Relaxed structures: C10H10Br6IN2P

Hydrostatic pressure was applied to C10H10Br6IN2P. The atoms and the lattice relaxed at each pressure.

C10H10Br6IN2P (C2/m), relaxed in HSE06+D3 (VASP):
{"group": "C2/m", "cell": {"a": 13.891, "b": 7.204, "c": 10.044, "beta": 96.81}, "sites": [["Br", "4i", 0.1677, 0.5, 0.0658], ["Br", "8j", 0.0211, 0.2702, 0.8413], ["C", "4i", 0.1516, 0.5, 0.576], ["C", "4i", 0.1774, 0.5, 0.4468], ["C", "4i", 0.1808, 0, 0.3397], ["C", "4i", 0.2234, 0.5, 0.6843], ["C", "4i", 0.2254, 0, 0.57], ["H", "4i", 0.0762, 0.5, 0.5938], ["H", "4i", 0.1221, 0, 0.2587], ["H", "4i", 0.124, 0.5, 0.3591], ["H", "4i", 0.2011, 0, 0.6686], ["H", "4i", 0.2061, 0.5, 0.7865], ["I", "2c", 0, 0, 0.5], ["N", "4i", 0.1567, 0, 0.4647], ["P", "2b", 0, 0.5, 0]]}

C10H10Br6IN2P (C2/m), relaxed in LDA (SIESTA):
{"group": "C2/m", "cell": {"a": 13.523, "b": 6.662, "c": 9.5, "beta": 97.05}, "sites": [["Br", "4i", 0.1745, 0.5, 0.0703], ["Br", "8j", 0.022, 0.2524, 0.8308], ["C", "4i", 0.1395, 0.5, 0.5765], ["C", "4i", 0.1678, 0.5, 0.439], ["C", "4i", 0.1865, 0, 0.3284], ["C", "4i", 0.2133, 0.5, 0.6942], ["C", "4i", 0.2305, 0, 0.576], ["H", "4i", 0.0593, 0.5, 0.5951], ["H", "4i", 0.1124, 0.5, 0.341], ["H", "4i", 0.1245, 0, 0.2387], ["H", "4i", 0.1942, 0.5, 0.8058], ["H", "4i", 0.2035, 0, 0.683], ["I", "2c", 0, 0, 0.5], ["N", "4i", 0.1607, 0, 0.4614], ["P", "2b", 0, 0.5, 0]]}

C10H10Br6IN2P (C2/m), at 1 GPa, relaxed in HSE06+D3 (VASP):
{"group": "C2/m", "cell": {"a": 13.545, "b": 6.882, "c": 9.877, "beta": 97.05}, "sites": [["Br", "4i", 0.1722, 0.5, 0.0692], ["Br", "8j", 0.0228, 0.2605, 0.8403], ["C", "4i", 0.1441, 0.5, 0.5768], ["C", "4i", 0.1705, 0.5, 0.4456], ["C", "4i", 0.1842, 0, 0.3366], ["C", "4i", 0.2177, 0.5, 0.6872], ["C", "4i", 0.2299, 0, 0.571], ["H", "4i", 0.0668, 0.5, 0.5945], ["H", "4i", 0.1158, 0.5, 0.3561], ["H", "4i", 0.1241, 0, 0.2539], ["H", "4i", 0.2003, 0.5, 0.7911], ["H", "4i", 0.205, 0, 0.671], ["I", "2c", 0, 0, 0.5], ["N", "4i", 0.1596, 0, 0.4635], ["P", "2b", 0, 0.5, 0]]}

C10H10Br6IN2P (C2/m), at 1 GPa, relaxed in rVV10 (our DFT code):
{"group": "C2/m", "cell": {"a": 13.517, "b": 6.83, "c": 9.824, "beta": 97.54}, "sites": [["Br", "4i", 0.1793, 0.5, 0.0725], ["Br", "8j", 0.0235, 0.2516, 0.835], ["C", "4i", 0.138, 0.5, 0.5766], ["C", "4i", 0.165, 0.5, 0.4441], ["C", "4i", 0.1884, 0, 0.3324], ["C", "4i", 0.2123, 0.5, 0.6896], ["C", "4i", 0.2343, 0, 0.5714], ["H", "4i", 0.06, 0.5, 0.5933], ["H", "4i", 0.1099, 0.5, 0.3527], ["H", "4i", 0.1279, 0, 0.248], ["H", "4i", 0.1948, 0.5, 0.7944], ["H", "4i", 0.209, 0, 0.6722], ["I", "2c", 0, 0, 0.5], ["N", "4i", 0.1634, 0, 0.461], ["P", "2b", 0, 0.5, 0]]}

C10H10Br6IN2P (C2/m), at 1 GPa, relaxed in r2SCAN+D3(BJ) (our DFT code):
{"group": "C2/m", "cell": {"a": 13.441, "b": 6.82, "c": 9.831, "beta": 97.22}, "sites": [["Br", "4i", 0.1756, 0.5, 0.0721], ["Br", "8j", 0.0237, 0.2564, 0.8383], ["C", "4i", 0.1396, 0.5, 0.5763], ["C", "4i", 0.1667, 0.5, 0.4445], ["C", "4i", 0.187, 0, 0.3346], ["C", "4i", 0.2138, 0.5, 0.688], ["C", "4i", 0.2326, 0, 0.5713], ["H", "4i", 0.0618, 0.5, 0.5934], ["H", "4i", 0.1118, 0.5, 0.3541], ["H", "4i", 0.1264, 0, 0.2514], ["H", "4i", 0.196, 0.5, 0.7921], ["H", "4i", 0.2069, 0, 0.6713], ["I", "2c", 0, 0, 0.5], ["N", "4i", 0.1621, 0, 0.4623], ["P", "2b", 0, 0.5, 0]]}

C10H10Br6IN2P (C2/m), at 1 GPa, relaxed in r2SCAN+D4 (our DFT code):
{"group": "C2/m", "cell": {"a": 13.486, "b": 6.838, "c": 9.83, "beta": 97.18}, "sites": [["Br", "4i", 0.1748, 0.5, 0.0723], ["Br", "8j", 0.0238, 0.2571, 0.8382], ["C", "4i", 0.1409, 0.5, 0.5763], ["C", "4i", 0.168, 0.5, 0.4446], ["C", "4i", 0.1864, 0, 0.3346], ["C", "4i", 0.2147, 0.5, 0.6881], ["C", "4i", 0.2317, 0, 0.5712], ["H", "4i", 0.0633, 0.5, 0.5934], ["H", "4i", 0.1133, 0.5, 0.3541], ["H", "4i", 0.1261, 0, 0.2513], ["H", "4i", 0.1969, 0.5, 0.7921], ["H", "4i", 0.206, 0, 0.6712], ["I", "2c", 0, 0, 0.5], ["N", "4i", 0.1615, 0, 0.4622], ["P", "2b", 0, 0.5, 0]]}

C10H10Br6IN2P (C2/m), at 1 GPa, relaxed in LDA (SIESTA):
{"group": "C2/m", "cell": {"a": 13.306, "b": 6.515, "c": 9.464, "beta": 97.47}, "sites": [["Br", "4i", 0.178, 0.5, 0.0738], ["Br", "8j", 0.024, 0.2475, 0.8317], ["C", "4i", 0.1352, 0.5, 0.5776], ["C", "4i", 0.1637, 0.5, 0.4398], ["C", "4i", 0.1878, 0, 0.326], ["C", "4i", 0.2105, 0.5, 0.6961], ["C", "4i", 0.233, 0, 0.5747], ["H", "4i", 0.0538, 0.5, 0.5957], ["H", "4i", 0.1073, 0.5, 0.3409], ["H", "4i", 0.1247, 0, 0.2355], ["H", "4i", 0.192, 0.5, 0.8082], ["H", "4i", 0.2059, 0, 0.682], ["I", "2c", 0, 0, 0.5], ["N", "4i", 0.1619, 0, 0.4593], ["P", "2b", 0, 0.5, 0]]}

C10H10Br6IN2P (C2/m), at 2 GPa, relaxed in HSE06+D3 (VASP):
{"group": "C2/m", "cell": {"a": 13.377, "b": 6.714, "c": 9.735, "beta": 97.21}, "sites": [["Br", "4i", 0.1745, 0.5, 0.0716], ["Br", "8j", 0.0238, 0.2557, 0.8391], ["C", "4i", 0.1407, 0.5, 0.5777], ["C", "4i", 0.1677, 0.5, 0.4449], ["C", "4i", 0.1856, 0, 0.3331], ["C", "4i", 0.2151, 0.5, 0.6902], ["C", "4i", 0.2314, 0, 0.5711], ["H", "4i", 0.0625, 0.5, 0.5951], ["H", "4i", 0.1126, 0.5, 0.3537], ["H", "4i", 0.125, 0, 0.2487], ["H", "4i", 0.1975, 0.5, 0.7954], ["H", "4i", 0.2059, 0, 0.6723], ["I", "2c", 0, 0, 0.5], ["N", "4i", 0.1606, 0, 0.4616], ["P", "2b", 0, 0.5, 0]]}

C10H10Br6IN2P (C2/m), at 2 GPa, relaxed in rVV10 (our DFT code):
{"group": "C2/m", "cell": {"a": 13.354, "b": 6.671, "c": 9.74, "beta": 97.92}, "sites": [["Br", "4i", 0.1824, 0.5, 0.0765], ["Br", "8j", 0.0258, 0.2463, 0.8352], ["C", "4i", 0.1351, 0.5, 0.578], ["C", "4i", 0.1623, 0.5, 0.4446], ["C", "4i", 0.1892, 0, 0.3289], ["C", "4i", 0.2104, 0.5, 0.6925], ["C", "4i", 0.2358, 0, 0.5701], ["H", "4i", 0.0562, 0.5, 0.5942], ["H", "4i", 0.1066, 0.5, 0.3519], ["H", "4i", 0.128, 0, 0.2432], ["H", "4i", 0.1931, 0.5, 0.7982], ["H", "4i", 0.2102, 0, 0.6715], ["I", "2c", 0, 0, 0.5], ["N", "4i", 0.164, 0, 0.4583], ["P", "2b", 0, 0.5, 0]]}

C10H10Br6IN2P (C2/m), at 2 GPa, relaxed in r2SCAN+D3(BJ) (our DFT code):
{"group": "C2/m", "cell": {"a": 13.274, "b": 6.676, "c": 9.713, "beta": 97.43}, "sites": [["Br", "4i", 0.1782, 0.5, 0.0737], ["Br", "8j", 0.0244, 0.2525, 0.8374], ["C", "4i", 0.1363, 0.5, 0.5767], ["C", "4i", 0.1639, 0.5, 0.4437], ["C", "4i", 0.1883, 0, 0.3318], ["C", "4i", 0.2113, 0.5, 0.6903], ["C", "4i", 0.2342, 0, 0.5715], ["H", "4i", 0.0575, 0.5, 0.5936], ["H", "4i", 0.1085, 0.5, 0.3517], ["H", "4i", 0.1272, 0, 0.2471], ["H", "4i", 0.1934, 0.5, 0.7955], ["H", "4i", 0.208, 0, 0.6724], ["I", "2c", 0, 0, 0.5], ["N", "4i", 0.163, 0, 0.4607], ["P", "2b", 0, 0.5, 0]]}

C10H10Br6IN2P (C2/m), at 2 GPa, relaxed in r2SCAN+D4 (our DFT code):
{"group": "C2/m", "cell": {"a": 13.303, "b": 6.693, "c": 9.716, "beta": 97.48}, "sites": [["Br", "4i", 0.1775, 0.5, 0.0749], ["Br", "8j", 0.0248, 0.2531, 0.8376], ["C", "4i", 0.1374, 0.5, 0.5774], ["C", "4i", 0.1647, 0.5, 0.4444], ["C", "4i", 0.1876, 0, 0.3313], ["C", "4i", 0.2123, 0.5, 0.6908], ["C", "4i", 0.2336, 0, 0.5709], ["H", "4i", 0.0588, 0.5, 0.5942], ["H", "4i", 0.1094, 0.5, 0.3524], ["H", "4i", 0.1265, 0, 0.2467], ["H", "4i", 0.1945, 0.5, 0.7961], ["H", "4i", 0.2075, 0, 0.6718], ["I", "2c", 0, 0, 0.5], ["N", "4i", 0.1625, 0, 0.4602], ["P", "2b", 0, 0.5, 0]]}

C10H10Br6IN2P (C2/m), at 2 GPa, relaxed in LDA (SIESTA):
{"group": "C2/m", "cell": {"a": 13.207, "b": 6.338, "c": 9.431, "beta": 97.85}, "sites": [["Br", "4i", 0.1807, 0.5, 0.0791], ["Br", "8j", 0.0265, 0.2411, 0.8315], ["C", "4i", 0.1337, 0.5, 0.5794], ["C", "4i", 0.1624, 0.5, 0.4415], ["C", "4i", 0.188, 0, 0.3223], ["C", "4i", 0.2096, 0.5, 0.699], ["C", "4i", 0.2336, 0, 0.5721], ["H", "4i", 0.0516, 0.5, 0.5962], ["H", "4i", 0.1058, 0.5, 0.3415], ["H", "4i", 0.1248, 0, 0.2307], ["H", "4i", 0.1917, 0.5, 0.8116], ["H", "4i", 0.2065, 0, 0.6796], ["I", "2c", 0, 0, 0.5], ["N", "4i", 0.1619, 0, 0.4557], ["P", "2b", 0, 0.5, 0]]}

C10H10Br6IN2P (C2/m), at 3 GPa, relaxed in HSE06+D3 (VASP):
{"group": "C2/m", "cell": {"a": 13.201, "b": 6.598, "c": 9.634, "beta": 97.6}, "sites": [["Br", "4i", 0.1768, 0.5, 0.0748], ["Br", "8j", 0.025, 0.2524, 0.8388], ["C", "4i", 0.1373, 0.5, 0.5789], ["C", "4i", 0.1643, 0.5, 0.4449], ["C", "4i", 0.1865, 0, 0.3302], ["C", "4i", 0.213, 0.5, 0.6929], ["C", "4i", 0.2336, 0, 0.5709], ["H", "4i", 0.0582, 0.5, 0.5962], ["H", "4i", 0.1081, 0.5, 0.3525], ["H", "4i", 0.125, 0, 0.2447], ["H", "4i", 0.1959, 0.5, 0.7992], ["H", "4i", 0.2081, 0, 0.673], ["I", "2c", 0, 0, 0.5], ["N", "4i", 0.1616, 0, 0.4599], ["P", "2b", 0, 0.5, 0]]}

C10H10Br6IN2P (C2/m), at 3 GPa, relaxed in rVV10 (our DFT code):
{"group": "C2/m", "cell": {"a": 13.218, "b": 6.577, "c": 9.659, "beta": 98.19}, "sites": [["Br", "4i", 0.1847, 0.5, 0.0783], ["Br", "8j", 0.0267, 0.2441, 0.8351], ["C", "4i", 0.1329, 0.5, 0.5791], ["C", "4i", 0.1603, 0.5, 0.4449], ["C", "4i", 0.1896, 0, 0.3259], ["C", "4i", 0.209, 0.5, 0.6949], ["C", "4i", 0.2368, 0, 0.5693], ["H", "4i", 0.0533, 0.5, 0.5951], ["H", "4i", 0.104, 0.5, 0.3509], ["H", "4i", 0.1279, 0, 0.2391], ["H", "4i", 0.1919, 0.5, 0.8015], ["H", "4i", 0.2109, 0, 0.6714], ["I", "2c", 0, 0, 0.5], ["N", "4i", 0.1643, 0, 0.4562], ["P", "2b", 0, 0.5, 0]]}

C10H10Br6IN2P (C2/m), at 3 GPa, relaxed in r2SCAN+D3(BJ) (our DFT code):
{"group": "C2/m", "cell": {"a": 13.147, "b": 6.578, "c": 9.614, "beta": 97.79}, "sites": [["Br", "4i", 0.1799, 0.5, 0.0771], ["Br", "8j", 0.0256, 0.2501, 0.8371], ["C", "4i", 0.1344, 0.5, 0.5786], ["C", "4i", 0.1619, 0.5, 0.4444], ["C", "4i", 0.1885, 0, 0.328], ["C", "4i", 0.2103, 0.5, 0.6937], ["C", "4i", 0.2353, 0, 0.5704], ["H", "4i", 0.0549, 0.5, 0.5952], ["H", "4i", 0.1058, 0.5, 0.3511], ["H", "4i", 0.1267, 0, 0.2421], ["H", "4i", 0.1928, 0.5, 0.8], ["H", "4i", 0.2089, 0, 0.6721], ["I", "2c", 0, 0, 0.5], ["N", "4i", 0.1633, 0, 0.4582], ["P", "2b", 0, 0.5, 0]]}

C10H10Br6IN2P (C2/m), at 3 GPa, relaxed in r2SCAN+D4 (our DFT code):
{"group": "C2/m", "cell": {"a": 13.16, "b": 6.588, "c": 9.621, "beta": 97.82}, "sites": [["Br", "4i", 0.1795, 0.5, 0.0777], ["Br", "8j", 0.0258, 0.2505, 0.8373], ["C", "4i", 0.135, 0.5, 0.5789], ["C", "4i", 0.1623, 0.5, 0.4447], ["C", "4i", 0.188, 0, 0.328], ["C", "4i", 0.2108, 0.5, 0.6938], ["C", "4i", 0.2349, 0, 0.57], ["H", "4i", 0.0556, 0.5, 0.5955], ["H", "4i", 0.1063, 0.5, 0.3516], ["H", "4i", 0.1263, 0, 0.2421], ["H", "4i", 0.1934, 0.5, 0.8], ["H", "4i", 0.2086, 0, 0.6717], ["I", "2c", 0, 0, 0.5], ["N", "4i", 0.1629, 0, 0.458], ["P", "2b", 0, 0.5, 0]]}

C10H10Br6IN2P (C2/m), at 3 GPa, relaxed in LDA (SIESTA):
{"group": "C2/m", "cell": {"a": 13.08, "b": 6.272, "c": 9.376, "beta": 98.1}, "sites": [["Br", "4i", 0.1829, 0.5, 0.0798], ["Br", "8j", 0.0269, 0.2399, 0.8312], ["C", "4i", 0.1313, 0.5, 0.5796], ["C", "4i", 0.1603, 0.5, 0.4412], ["C", "4i", 0.1887, 0, 0.3204], ["C", "4i", 0.2079, 0.5, 0.7003], ["C", "4i", 0.2347, 0, 0.5716], ["H", "4i", 0.0484, 0.5, 0.596], ["H", "4i", 0.1033, 0.5, 0.3402], ["H", "4i", 0.1251, 0, 0.2277], ["H", "4i", 0.1903, 0.5, 0.8135], ["H", "4i", 0.2073, 0, 0.6796], ["I", "2c", 0, 0, 0.5], ["N", "4i", 0.1624, 0, 0.4542], ["P", "2b", 0, 0.5, 0]]}
